Relaxed structures: PtPdIn

In PtPdIn, every In atom was replaced by Cd, Sn, Tl or Pb. Each began in the structure of PtPdIn, and the atoms and the lattice relaxed within its symmetry.

PtPdIn (C2/m), relaxed in optPBE-vdW (VASP):
{"group": "C2/m", "cell": {"a": 8.885, "b": 4.186, "c": 5.748, "beta": 103.67}, "sites": [["In", "4i", 0.1539, 0.5, 0.3015], ["Pd", "4i", 0.1716, 0.5, 0.8147], ["Pt", "2a", 0, 0, 0], ["Pt", "2c", 0, 0, 0.5]]}

PtPdSn (C2/m), relaxed in PBEsol (our DFT code):
{"group": "C2/m", "cell": {"a": 9.356, "b": 3.983, "c": 5.558, "beta": 104.22}, "sites": [["Pd", "4i", 0.179, 0.5, 0.8034], ["Pt", "2a", 0, 0, 0], ["Pt", "2c", 0, 0, 0.5], ["Sn", "4i", 0.1445, 0.5, 0.2935]]}

PtPdSn (C2/m), relaxed in optPBE-vdW (VASP):
{"group": "C2/m", "cell": {"a": 9.728, "b": 4.019, "c": 5.648, "beta": 103.67}, "sites": [["Pd", "4i", 0.1816, 0.5, 0.8024], ["Pt", "2a", 0, 0, 0], ["Pt", "2c", 0, 0, 0.5], ["Sn", "4i", 0.1414, 0.5, 0.2925]]}

PtPdTl (C2/m), relaxed in PBEsol (our DFT code):
{"group": "C2/m", "cell": {"a": 8.838, "b": 4.164, "c": 5.704, "beta": 103.88}, "sites": [["Pd", "4i", 0.1705, 0.5, 0.8178], ["Pt", "2a", 0, 0, 0], ["Pt", "2c", 0, 0, 0.5], ["Tl", "4i", 0.155, 0.5, 0.3021]]}

PtPdTl (C2/m), relaxed in optPBE-vdW (VASP):
{"group": "C2/m", "cell": {"a": 9.076, "b": 4.252, "c": 5.827, "beta": 103.9}, "sites": [["Pd", "4i", 0.1708, 0.5, 0.8162], ["Pt", "2a", 0, 0, 0], ["Pt", "2c", 0, 0, 0.5], ["Tl", "4i", 0.1541, 0.5, 0.3]]}

PtPdPb (C2/m), relaxed in PBEsol (our DFT code):
{"group": "C2/m", "cell": {"a": 9.62, "b": 4.118, "c": 5.623, "beta": 105.58}, "sites": [["Pb", "4i", 0.1457, 0.5, 0.2997], ["Pd", "4i", 0.1746, 0.5, 0.818], ["Pt", "2a", 0, 0, 0], ["Pt", "2c", 0, 0, 0.5]]}

PtPdPb (C2/m), relaxed in optPBE-vdW (VASP):
{"group": "C2/m", "cell": {"a": 9.937, "b": 4.198, "c": 5.74, "beta": 105.67}, "sites": [["Pb", "4i", 0.144, 0.5, 0.3011], ["Pd", "4i", 0.1748, 0.5, 0.8213], ["Pt", "2a", 0, 0, 0], ["Pt", "2c", 0, 0, 0.5]]}

PtPdPb (C2/m), relaxed in r2SCAN+SOC (our DFT code):
{"group": "C2/m", "cell": {"a": 10.044, "b": 4.038, "c": 5.615, "beta": 104.15}, "sites": [["Pb", "4i", 0.1425, 0.5, 0.2972], ["Pd", "4i", 0.1741, 0.5, 0.8134], ["Pt", "2a", 0, 0, 0], ["Pt", "2c", 0, 0, 0.5]]}

PtPdPb (C2/m), relaxed in HSE06 (our DFT code):
{"group": "C2/m", "cell": {"a": 9.774, "b": 4.078, "c": 5.652, "beta": 104.27}, "sites": [["Pb", "4i", 0.143, 0.5, 0.2954], ["Pd", "4i", 0.1761, 0.5, 0.8118], ["Pt", "2a", 0, 0, 0], ["Pt", "2c", 0, 0, 0.5]]}

PtPdCd (C2/m), held on the lattice of PtPdIn, relaxed in r2SCAN (our DFT code):
{"group": "C2/m", "cell": {"a": 8.756, "b": 4.13, "c": 5.67, "beta": 103.7}, "sites": [["Cd", "4i", 0.1604, 0.5, 0.318], ["Pd", "4i", 0.1685, 0.5, 0.8292], ["Pt", "2a", 0, 0, 0], ["Pt", "2c", 0, 0, 0.5]]}
